Relaxed structures: KAg2BiCl6

In KAg2BiCl6, every Bi atom was replaced by As, Y or Sb. Each began in the structure of KAg2BiCl6, and the atoms and the lattice relaxed within its symmetry.

KAg2YCl6 (R-3), relaxed in PBEsol:
{"group": "R-3", "cell": {"a": 6.689, "c": 22.395}, "sites": [["Ag", "6c", 0, 0, 0.1754], ["Cl", "18f", 0.0062, 0.6564, 0.2342], ["K", "3a", 0, 0, 0], ["Y", "3b", 0, 0, 0.5]]}

KAg2SbCl6 (R-3), unstable to distortion according to a learned potential, relaxed in PBEsol (doubtful: two programs disagree under PBEsol):
{"group": "R-3", "cell": {"a": 6.808, "c": 22.102}, "sites": [["Ag", "6c", 0, 0, 0.1775], ["Cl", "18f", 0.002, 0.6548, 0.2332], ["K", "3a", 0, 0, 0], ["Sb", "3b", 0, 0, 0.5]]}

KAg2YCl6 (R-3), held on the lattice of KAg2BiCl6, relaxed in r2SCAN:
{"group": "R-3", "cell": {"a": 6.938, "c": 22.25}, "sites": [["Ag", "6c", 0, 0, 0.1787], ["Cl", "18f", 0.0081, 0.6525, 0.2333], ["K", "3a", 0, 0, 0], ["Y", "3b", 0, 0, 0.5]]}

KAg2YCl6 (R-3), held on the lattice of KAg2BiCl6, relaxed in PBEsol:
{"group": "R-3", "cell": {"a": 6.858, "c": 22.169}, "sites": [["Ag", "6c", 0, 0, 0.1789], ["Cl", "18f", 0.0057, 0.3521, 0.2325], ["K", "3a", 0, 0, 0], ["Y", "3b", 0, 0, 0.5]]}
